PdAs6H12O4 (C2/m)

This crystal was built from NiN6H12O4 (C2/m) by replacing Ni by Pd, then replacing N by As.

How was it computed?
r2SCAN+rVV10: meta-GGA DFT (VASP), gave the structure
HSEsol: hybrid DFT (VASP), at the r2SCAN+rVV10 geometry
rev-vdW-DF2: plane-wave DFT (VASP), relaxed for itself

Computing times, on virtual CPUs of a shared AMD EPYC server
Method | k-points | One run
r2SCAN+rVV10 (VASP) | 5×5×5 | 3.9 min on 16 CPUs
rev-vdW-DF2 (VASP) | 5×5×5 | 3.3 min on 8 CPUs
revTPSS (VASP) | 5×5×5 | 6.1 min on 8 CPUs
HSEsol (VASP) | 3×3×3 | 8.7 min on 16 CPUs
One run is the wall time to compute the 23-atom cell from scratch, at fixed geometry with those k-points, plus any analysis of its bands, orbitals and charges, which differs between methods.

An atom moved by 1.2 Å as the cell relaxed, so its bonds may not be those that it was built with. The cell's proportions changed by 63% as it relaxed. A machine-learned potential finds that this structure, once disturbed, distorts and gains at least 63 meV per atom.

Where are the atoms?
The crystal is monoclinic, C2/m (No. 12), with a = 13.832 Å, b = 7.682 Å, c = 6.171 Å, β = 102.6°. Its sites are H 8j (0.3162, 0.339, 0.181), 8j (0.1316, 0.348, 0.044), 8j (0.0918, 0.400, 0.424); As 4i (0.1789, 0, 0.220), 8j (0.4148, 0.262, 0.158); O 4i (0.3660, 0, 0.585), 4i (0.1325, 0, 0.444); Pd 2a (0, 0, 0).

What does the calculation predict?
Property | r2SCAN+rVV10 | HSEsol | rev-vdW-DF2
Band gap (eV) | 1.21 | 1.76 | 1.17
Formation energy (eV/atom) | −0.249 | n/a | −0.223
Volume per atom (Å³) | 13.91 | n/a | 14.37
Harmonic-mean electron mass (m_e) | 1.348 | n/a | n/a
Harmonic-mean hole mass (m_e) | 1.60 | n/a | n/a

In r2SCAN+rVV10 the gap is indirect. In Quantum ESPRESSO, rev-vdW-DF2 gives a volume per atom of 14.73 Å³ (while in VASP it gives 14.37 Å³).